Relaxed structures: HgGaAlS3Se

Biaxial strain was applied to HgGaAlS3Se in the (010) plane. Positive strain is tensile. Indices refer to the conventional cell of the ordered crystal (P1). On the tetragonal axes of the simpler crystal in which S and Se aren't told apart, (010) is of the type {101}. The atoms and the rest of the lattice relaxed, so that the only stress is the imposed one.

HgGaAlS3Se (P1), relaxed in LDA (VASP):
7
Lattice="2.2963 -4.9778 -0.0018 2.3272 1.166 4.8897 -6.3728 -0.006 0.0097" pbc="T T T"
Se -2.79 -2.827 0.699
S 0.109 -1.551 1.997
Ga 2.301 -1.878 2.474
S -2.966 0.057 2.903
Al -0.871 -0.34 3.634
S 2.225 -3.297 4.25
Hg 4.611 -3.804 4.887

HgGaAlS3Se (P1), -1% biaxial strain in the (010) plane, relaxed in r2SCAN (our DFT code):
7
Lattice="2.3294 -5.0546 0.0027 2.3804 1.1885 5.0699 -6.4127 0.0179 -0.0456" pbc="T T T"
Hg -0.016 0.002 0.024
Se -2.844 -2.818 0.656
S 0.153 -1.522 2.093
Ga 2.352 -1.905 2.559
S -2.948 0.041 3.027
Al -0.843 -0.335 3.739
S 2.307 -3.367 4.319

HgGaAlS3Se (P1), -1% biaxial strain in the (010) plane, relaxed in PBEsol (our DFT code):
7
Lattice="2.2971 -4.9896 -0.0004 2.3474 1.1763 5.004 -6.3632 -0.0004 -0.0223" pbc="T T T"
Hg -0.016 -0.002 0.02
Se -2.783 -2.822 0.677
S 0.115 -1.541 2.046
Ga 2.321 -1.879 2.521
S -2.949 0.07 2.972
Al -0.852 -0.337 3.705
S 2.253 -3.302 4.313

HgGaAlS3Se (P1), -1% biaxial strain in the (010) plane, relaxed in LDA (VASP):
7
Lattice="2.2733 -4.9285 -0.0022 2.3225 1.1634 4.9436 -6.3097 -0.0063 -0.014" pbc="T T T"
Hg -0.015 -0.008 0.017
Se -2.746 -2.798 0.684
S 0.105 -1.547 2.019
Ga 2.297 -1.853 2.491
S -2.931 0.083 2.915
Al -0.851 -0.333 3.664
S 2.216 -3.247 4.282

HgGaAlS3Se (P1), -2% biaxial strain in the (010) plane, relaxed in r2SCAN (our DFT code):
7
Lattice="2.3058 -5.0036 0.0043 2.3736 1.183 5.1239 -6.3473 0.0179 -0.066" pbc="T T T"
Hg -0.019 -0.021 0.048
Se -2.802 -2.788 0.641
S 0.148 -1.52 2.118
Ga -3.999 -1.863 2.51
S -2.914 0.068 3.041
Al -0.825 -0.327 3.771
S 2.3 -3.315 4.353

HgGaAlS3Se (P1), -2% biaxial strain in the (010) plane, relaxed in PBEsol (our DFT code):
7
Lattice="2.2739 -4.9392 0.0002 2.3423 1.1726 5.0588 -6.2983 -0.0003 -0.0449" pbc="T T T"
Hg -0.02 -0.021 0.04
Se -2.738 -2.792 0.661
S 0.112 -1.537 2.068
Ga -3.982 -1.854 2.493
S -2.914 0.098 2.987
Al -0.832 -0.331 3.736
S 2.245 -3.25 4.346

HgGaAlS3Se (P1), -2% biaxial strain in the (010) plane, relaxed in LDA (VASP):
7
Lattice="2.2502 -4.8787 -0.0015 2.3169 1.1595 4.999 -6.2453 -0.006 -0.036" pbc="T T T"
Hg -0.016 -0.028 0.035
Se -2.703 -2.768 0.669
S 0.101 -1.542 2.043
Ga -3.954 -1.835 2.474
S -2.896 0.11 2.931
Al -0.832 -0.326 3.697
S 2.209 -3.196 4.316

HgGaAlS3Se (P1), -3% biaxial strain in the (010) plane, relaxed in r2SCAN (our DFT code):
7
Lattice="2.2822 -4.9525 0.0071 2.3664 1.1758 5.1787 -6.2826 0.0177 -0.0855" pbc="T T T"
Hg -0.023 -0.045 0.072
Se -2.761 -2.757 0.627
S 0.144 -1.517 2.143
Ga -3.938 -1.84 2.508
S -2.881 0.094 3.059
Al -0.807 -0.321 3.805
S 2.295 -3.265 4.386

HgGaAlS3Se (P1), -3% biaxial strain in the (010) plane, relaxed in PBEsol (our DFT code):
7
Lattice="2.2507 -4.8888 0.0023 2.3359 1.1667 5.1152 -6.234 -0.0003 -0.0655" pbc="T T T"
Hg -0.025 -0.04 0.063
Se -2.695 -2.762 0.647
S 0.108 -1.534 2.093
Ga -3.921 -1.83 2.49
S -2.881 0.123 3.008
Al -0.813 -0.326 3.77
S 2.239 -3.2 4.378

HgGaAlS3Se (P1), -3% biaxial strain in the (010) plane, relaxed in LDA (VASP):
7
Lattice="2.2273 -4.8289 0.0001 2.3099 1.1538 5.0563 -6.1815 -0.006 -0.0558" pbc="T T T"
Hg -0.018 -0.047 0.054
Se -2.661 -2.737 0.656
S 0.096 -1.536 2.068
Ga -3.895 -1.813 2.473
S -2.863 0.134 2.952
Al -0.814 -0.321 3.732
S 2.202 -3.146 4.35

HgGaAlS3Se (P1), -3% biaxial strain in the (010) plane, other dimensions held, relaxed in r2SCAN (our DFT code):
7
Lattice="2.2823 -4.9525 0.0017 2.3145 1.1572 5.0162 -6.2831 0.0176 -0.0215" pbc="T T T"
Hg -0.001 -0.035 0.038
Se -2.755 -2.769 0.671
S 0.112 -1.539 2.074
Ga -3.98 -1.856 2.504
S -2.912 0.088 2.964
Al -0.844 -0.328 3.715
S 2.238 -3.272 4.314

HgGaAlS3Se (P1), -3% biaxial strain in the (010) plane, other dimensions held, relaxed in PBEsol (our DFT code):
7
Lattice="2.2507 -4.8888 -0.0001 2.2829 1.1444 4.9519 -6.2347 -0.0004 0" pbc="T T T"
Hg -0.002 -0.037 0.031
Se -2.693 -2.774 0.692
S 0.076 -1.559 2.027
Ga -3.963 -1.849 2.491
S -2.913 0.116 2.908
Al -0.852 -0.331 3.681
S 2.183 -3.207 4.31

HgGaAlS3Se (P1), -3% biaxial strain in the (010) plane, other dimensions held, relaxed in LDA (VASP):
7
Lattice="2.2274 -4.8289 -0.0021 2.2576 1.1316 4.8904 -6.1823 -0.0061 0.0091" pbc="T T T"
Hg 0.001 -0.044 0.024
Se -2.66 -2.749 0.699
S 0.066 -1.562 2.001
Ga -3.935 -1.831 2.472
S -2.894 0.126 2.85
Al -0.852 -0.326 3.64
S 2.147 -3.153 4.28
